Relaxed structures: HfTiC2

In HfTiC2, every Hf atom was replaced by Zr or Nb. Each began in the structure of HfTiC2, and the atoms and the lattice relaxed within its symmetry.

ZrTiC2 (P4/mmm), relaxed in PBE (GPAW):
{"group": "P4/mmm", "cell": {"a": 3.215, "c": 4.526}, "sites": [["C", "1b", 0, 0, 0.5], ["C", "1c", 0.5, 0.5, 0], ["Ti", "1a", 0, 0, 0], ["Zr", "1d", 0.5, 0.5, 0.5]]}

NbTiC2 (P4/mmm), held on the lattice of HfTiC2, relaxed in PBE (GPAW):
{"group": "P4/mmm", "cell": {"a": 3.199, "c": 4.507}, "sites": [["C", "1b", 0, 0, 0.5], ["C", "1c", 0.5, 0.5, 0], ["Nb", "1d", 0.5, 0.5, 0.5], ["Ti", "1a", 0, 0, 0]]}
